Relaxed structures: Au2PbSnO4

In Au2PbSnO4, every Pb atom was replaced by Sr, Ba or Pt. Each began in the structure of Au2PbSnO4, and the atoms and the lattice relaxed within its symmetry.

Au2BaSnO4 (P-3m1), held on the lattice of Au2PbSnO4, relaxed in PBE (VASP):
{"group": "P-3m1", "cell": {"a": 3.614, "c": 12.509}, "sites": [["Au", "2d", "1/3", "2/3", 0.2303], ["Ba", "1b", 0, 0, 0.5], ["O", "2d", "1/3", "2/3", 0.0679], ["O", "2d", "1/3", "2/3", 0.3836], ["Sn", "1a", 0, 0, 0]]}
